Relaxed structures: AgCd

A uniaxial stress strained AgCd along [111]. Positive strain is tensile. The atoms and the rest of the lattice relaxed, so that the only stress is the imposed one.

AgCd (Pm-3m), relaxed in LDA (SIESTA):
{"group": "Pm-3m", "cell": {"a": 3.247}, "sites": [["Ag", "1a", 0, 0, 0], ["Cd", "1b", 0.5, 0.5, 0.5]]}

AgCd (Pm-3m), -2.4% uniaxial strain along [111], relaxed in r2SCAN (our DFT code):
{"group": "R-3m", "cell": {"a": 4.761, "c": 5.653}, "sites": [["Ag", "3a", 0, 0, 0], ["Cd", "3b", 0, 0, 0.5]]}

AgCd (Pm-3m), -2.4% uniaxial strain along [111], relaxed in PBEsol (our DFT code):
{"group": "R-3m", "cell": {"a": 4.709, "c": 5.592}, "sites": [["Ag", "3a", 0, 0, 0], ["Cd", "3b", 0, 0, 0.5]]}

AgCd (Pm-3m), -2.4% uniaxial strain along [111], relaxed in LDA (SIESTA):
{"group": "R-3m", "cell": {"a": 4.621, "c": 5.49}, "sites": [["Ag", "3a", 0, 0, 0], ["Cd", "3b", 0, 0, 0.5]]}

AgCd (Pm-3m), -1.2% uniaxial strain along [111], relaxed in r2SCAN (our DFT code):
{"group": "R-3m", "cell": {"a": 4.746, "c": 5.722}, "sites": [["Ag", "3a", 0, 0, 0], ["Cd", "3b", 0, 0, 0.5]]}

AgCd (Pm-3m), -1.2% uniaxial strain along [111], relaxed in PBEsol (our DFT code):
{"group": "R-3m", "cell": {"a": 4.695, "c": 5.661}, "sites": [["Ag", "3a", 0, 0, 0], ["Cd", "3b", 0, 0, 0.5]]}

AgCd (Pm-3m), -1.2% uniaxial strain along [111], relaxed in LDA (SIESTA):
{"group": "R-3m", "cell": {"a": 4.606, "c": 5.557}, "sites": [["Ag", "3a", 0, 0, 0], ["Cd", "3b", 0, 0, 0.5]]}

AgCd (Pm-3m), +1.2% uniaxial strain along [111], relaxed in r2SCAN (our DFT code):
{"group": "R-3m", "cell": {"a": 4.712, "c": 5.861}, "sites": [["Ag", "3a", 0, 0, 0], ["Cd", "3b", 0, 0, 0.5]]}

AgCd (Pm-3m), +1.2% uniaxial strain along [111], relaxed in PBEsol (our DFT code):
{"group": "R-3m", "cell": {"a": 4.662, "c": 5.799}, "sites": [["Ag", "3a", 0, 0, 0], ["Cd", "3b", 0, 0, 0.5]]}

AgCd (Pm-3m), +1.2% uniaxial strain along [111], relaxed in LDA (SIESTA):
{"group": "R-3m", "cell": {"a": 4.579, "c": 5.692}, "sites": [["Ag", "3a", 0, 0, 0], ["Cd", "3b", 0, 0, 0.5]]}

AgCd (Pm-3m), +2.4% uniaxial strain along [111], relaxed in r2SCAN (our DFT code):
{"group": "R-3m", "cell": {"a": 4.694, "c": 5.931}, "sites": [["Ag", "3a", 0, 0, 0], ["Cd", "3b", 0, 0, 0.5]]}

AgCd (Pm-3m), +2.4% uniaxial strain along [111], relaxed in PBEsol (our DFT code):
{"group": "R-3m", "cell": {"a": 4.643, "c": 5.867}, "sites": [["Ag", "3a", 0, 0, 0], ["Cd", "3b", 0, 0, 0.5]]}

AgCd (Pm-3m), +2.4% uniaxial strain along [111], relaxed in LDA (SIESTA):
{"group": "R-3m", "cell": {"a": 4.565, "c": 5.76}, "sites": [["Ag", "3a", 0, 0, 0], ["Cd", "3b", 0, 0, 0.5]]}

AgCd (Pm-3m), +2.4% uniaxial strain along [111], other dimensions held, relaxed in r2SCAN (our DFT code):
{"group": "R-3m", "cell": {"a": 4.729, "c": 5.931}, "sites": [["Ag", "3a", 0, 0, 0], ["Cd", "3b", 0, 0, 0.5]]}

AgCd (Pm-3m), +2.4% uniaxial strain along [111], other dimensions held, relaxed in PBEsol (our DFT code):
{"group": "R-3m", "cell": {"a": 4.678, "c": 5.867}, "sites": [["Ag", "3a", 0, 0, 0], ["Cd", "3b", 0, 0, 0.5]]}

AgCd (Pm-3m), +2.4% uniaxial strain along [111], other dimensions held, relaxed in LDA (SIESTA):
{"group": "R-3m", "cell": {"a": 4.592, "c": 5.76}, "sites": [["Ag", "3a", 0, 0, 0], ["Cd", "3b", 0, 0, 0.5]]}
